Relaxed structures: RuRh3

One point defect at a time was put into RuRh3: Ru vacancy; Rh vacancy. The perfect cell has 32 atoms. Its lattice was held, and the atoms relaxed.

RuRh3 (Pm-3m), relaxed in r2SCAN (our DFT code):
{"group": "Pm-3m", "cell": {"a": 3.794}, "sites": [["Rh", "3c", 0, 0.5, 0.5], ["Ru", "1a", 0, 0, 0]]}

RuRh3 (Pm-3m), relaxed in PBEsol (GPAW):
{"group": "Pm-3m", "cell": {"a": 3.784}, "sites": [["Rh", "3c", 0, 0.5, 0.5], ["Ru", "1a", 0, 0, 0]]}

A neutral Ru vacancy in RuRh3 (Pm-3m), 32-atom cell, relaxed in r2SCAN (our DFT code):
{"group": "Pm-3m", "cell": {"a": 7.589}, "sites": [["Rh", "12i", 0, 0.2499, 0.2499], ["Rh", "12j", 0.2498, 0.2498, 0.5], ["Ru", "1b", 0.5, 0.5, 0.5], ["Ru", "3c", 0, 0.5, 0.5], ["Ru", "3d", 0, 0, 0.5]]}

A neutral Ru vacancy in RuRh3 (Pm-3m), 32-atom cell, relaxed in PBEsol (GPAW):
{"group": "Pm-3m", "cell": {"a": 7.567}, "sites": [["Rh", "12i", 0, 0.2498, 0.2498], ["Rh", "12j", 0.2498, 0.2498, 0.5], ["Ru", "1b", 0.5, 0.5, 0.5], ["Ru", "3c", 0, 0.5, 0.5], ["Ru", "3d", 0, 0, 0.5]]}

A neutral Rh vacancy in RuRh3 (Pm-3m), 32-atom cell, relaxed in r2SCAN (our DFT code):
{"group": "P4/mmm", "cell": {"a": 7.589, "c": 7.589}, "sites": [["Rh", "1b", 0, 0, 0.5], ["Rh", "1c", 0.5, 0.5, 0], ["Rh", "1d", 0.5, 0.5, 0.5], ["Rh", "2e", 0, 0.5, 0.5], ["Rh", "2f", 0, 0.5, 0], ["Rh", "8s", 0, 0.2488, 0.2478], ["Rh", "8t", 0.25, 0.5, 0.2511], ["Ru", "4j", 0.2478, 0.2478, 0], ["Ru", "4k", 0.2499, 0.2499, 0.5]]}

A neutral Rh vacancy in RuRh3 (Pm-3m), 32-atom cell, relaxed in PBEsol (GPAW):
{"group": "P4/mmm", "cell": {"a": 7.567, "c": 7.567}, "sites": [["Rh", "1b", 0, 0, 0.5], ["Rh", "1c", 0.5, 0.5, 0], ["Rh", "1d", 0.5, 0.5, 0.5], ["Rh", "2e", 0, 0.5, 0.5], ["Rh", "2f", 0, 0.5, 0], ["Rh", "8s", 0, 0.2486, 0.2478], ["Rh", "8t", 0.25, 0.5, 0.2509], ["Ru", "4j", 0.2478, 0.2478, 0], ["Ru", "4k", 0.2499, 0.2499, 0.5]]}
